Relaxed structures: PdNiSi2

Films of PdNiSi2 with (100) faces were cut to different thicknesses. Each has the bulk's composition, and bare surfaces. Indices refer to the conventional cell of the ordered crystal (Pmn21). The in-plane lattice was held at the bulk's, and all atoms relaxed.

The (100) surface of PdNiSi2 (Pmn21), 10.1 Å film, relaxed in PBE:
24
Lattice="5.4297 0 0 0 5.9191 0 0 0 21.4583" pbc="T T F"
Pd 3.971 1.864 6.512
Si 0.434 3.248 6.62
Si 3.07 5.533 6.564
Ni 1.316 1.14 6.809
Si 5.006 0.444 8.128
Si 2.361 2.527 8.19
Ni 4.094 4.129 8.16
Pd 1.378 4.807 8.251
Ni 1.324 1.166 9.851
Pd 4.007 1.853 9.933
Si 0.353 3.369 9.886
Si 3.179 5.436 9.871
Pd 1.423 4.813 11.525
Si 5.077 0.409 11.572
Si 2.25 2.476 11.588
Ni 4.106 4.125 11.607
Pd 4.052 1.847 13.208
Ni 1.336 1.17 13.298
Si 0.424 3.404 13.33
Si 3.069 5.487 13.268
Ni 4.114 4.099 14.65
Si 4.995 0.288 14.839
Si 2.36 2.573 14.894
Pd 1.459 4.823 14.947
